PbSnNF (Amm2)

This crystal was derived from PbSnPF (Amm2; itself made from PbS by substitution) by replacing P by N.

Method
Structure relaxed by rev-vdW-DF2 in the program VASP. Also run on that structure: SCAN (VASP).

Computing times, on virtual CPUs of a shared server
Method | k-points | One run
rev-vdW-DF2 (VASP) | 9×10×10 | 1.9 min on 4 CPUs
SCAN (VASP) | 9×10×10 | 10 min on 1 CPU
One run is the wall time to compute the 4-atom cell from scratch, at fixed geometry with those k-points, plus any analysis of its bands, orbitals and charges, which differs between methods.

A machine-learned potential finds that this structure, once disturbed, distorts and gains at least 62 meV per atom. Spin-orbit coupling is left out of the properties listed below, though the crystal holds Pb. In rev-vdW-DF2, the valence edge lies off the points of symmetry and was only roughly located, which at times puts the hole mass 10% or more off.

Structure
The crystal is orthorhombic (Amm2). Its primitive cell in POSCAR format:
PbSnNF
1.0
3.5968 0 0
0 1.7773 6.0154
0 -1.7773 6.0154
F N Sn Pb
1 1 1 1
Direct
0 0.6554 0.6554
0.5 0.3174 0.3174
0.5 0.148 0.148
0 0.8791 0.8791

Sn has 4 F at 2.53 and 1 N at 2.04 Å; Pb has 1 F at 2.69 and 4 N at 2.64 Å.

Properties
Band gap (eV): rev-vdW-DF2 gives 0.54, SCAN gives 0.72
Formation energy (eV/atom): rev-vdW-DF2 gives −0.575
Volume per atom (Å³): rev-vdW-DF2 gives 19.23
Harmonic-mean electron mass (m_e): rev-vdW-DF2 gives 0.252, SCAN gives 0.255
Harmonic-mean hole mass (m_e): rev-vdW-DF2 gives 0.72, SCAN gives 0.69

In rev-vdW-DF2 the gap is indirect; the valence edge is mainly N p; the conduction edge is mainly Sn p.